Crystal record: As2I2F11 (C2)

This crystal was derived from Sb2I2F11 (C2) by replacing Sb by As.

r2SCAN+D3(BJ): meta-GGA DFT (VASP), gave the structure
rev-vdW-DF2: plane-wave DFT (Quantum ESPRESSO), relaxed for itself

Computing times, on virtual CPUs of a shared AMD EPYC server
Method | k-points | One run
r2SCAN+D3(BJ) (VASP) | 4×4×6 | not given
rev-vdW-DF2 (Quantum ESPRESSO) | 4×4×6 | 2.8 min on 8 CPUs
One run is the wall time to compute the 15-atom cell from scratch, at fixed geometry with those k-points, plus any analysis of its bands, orbitals and charges, which differs between methods.

The formation energy's elemental references include the I2 molecule. The density of states is a broadened average over interpolated bands, and can be 20% or more from the value at the Fermi level itself.

Monoclinic, C2 (No. 5), with a = 12.547 Å, b = 8.264 Å, c = 4.873 Å, β = 109.0°
F 4c (0.0878, 0.336, 0.272), 4c (0.1149, 0.623, 0.193), 2b (0, 0.551, 1/2), 4c (0.2833, 0.461, 0.479), 4c (0.1675, 0.376, 0.789), 4c (0.3072, 0.161, 0.284)
As 4c (0.1479, 0.497, 0.488)
I 4c (0.4339, 0.488, 0.161)

Property | Method and value
Formation energy (eV/atom) | r2SCAN+D3(BJ) gives −1.994, rev-vdW-DF2 gives −1.789
Volume per atom (Å³) | r2SCAN+D3(BJ) gives 15.92, rev-vdW-DF2 gives 16.79
Density of states within 0.4 eV of E_F (states/eV per atom) | r2SCAN+D3(BJ) gives 0.14, rev-vdW-DF2 gives 0.17

It has no band gap in r2SCAN+D3(BJ), and the states at the Fermi level are mainly I p.